Relaxed structures: ZnO

Biaxial strain was applied to ZnO in the (111) plane. Positive strain is tensile. The atoms and the rest of the lattice relaxed, so that the only stress is the imposed one.

ZnO (F-43m), relaxed in PBE+D4+U (VASP):
{"group": "F-43m", "cell": {"a": 4.435}, "sites": [["O", "4c", 0.25, 0.25, 0.25], ["Zn", "4a", 0, 0, 0]]}

ZnO (F-43m), +1% biaxial strain in the (111) plane, relaxed in PBEsol (Quantum ESPRESSO):
{"group": "R3m", "cell": {"a": 3.25, "c": 7.811}, "sites": [["O", "3a", 0, 0, 0.2515], ["Zn", "3a", 0, 0, 0.9985]]}

ZnO (F-43m), +1% biaxial strain in the (111) plane, relaxed in PBE+D4+U (VASP):
{"group": "R3m", "cell": {"a": 3.168, "c": 7.629}, "sites": [["O", "3a", 0, 0, 0.7488], ["Zn", "3a", 0, 0, 0.0012]]}

ZnO (F-43m), +1% biaxial strain in the (111) plane, relaxed in LDA (CP2K):
{"group": "R3m", "cell": {"a": 3.224, "c": 7.746}, "sites": [["O", "3a", 0, 0, 0.2515], ["Zn", "3a", 0, 0, 0.9985]]}

ZnO (F-43m), +2% biaxial strain in the (111) plane, relaxed in PBEsol (Quantum ESPRESSO):
{"group": "R3m", "cell": {"a": 3.282, "c": 7.742}, "sites": [["O", "3a", 0, 0, 0.2529], ["Zn", "3a", 0, 0, 0.9971]]}

ZnO (F-43m), +2% biaxial strain in the (111) plane, relaxed in PBE+D4+U (VASP):
{"group": "R3m", "cell": {"a": 3.199, "c": 7.576}, "sites": [["O", "3a", 0, 0, 0.2523], ["Zn", "3a", 0, 0, 0.9977]]}

ZnO (F-43m), +2% biaxial strain in the (111) plane, relaxed in LDA (CP2K):
{"group": "R3m", "cell": {"a": 3.256, "c": 7.674}, "sites": [["O", "3a", 0, 0, 0.253], ["Zn", "3a", 0, 0, 0.997]]}

ZnO (F-43m), +3% biaxial strain in the (111) plane, relaxed in PBE+D4+U (VASP):
{"group": "R3m", "cell": {"a": 3.23, "c": 7.525}, "sites": [["O", "3a", 0, 0, 0.2533], ["Zn", "3a", 0, 0, 0.9967]]}

ZnO (F-43m), +3% biaxial strain in the (111) plane, other dimensions held, relaxed in PBE+D4+U (VASP):
{"group": "R3m", "cell": {"a": 3.23, "c": 7.682}, "sites": [["O", "3a", 0, 0, 0.2518], ["Zn", "3a", 0, 0, 0.9982]]}
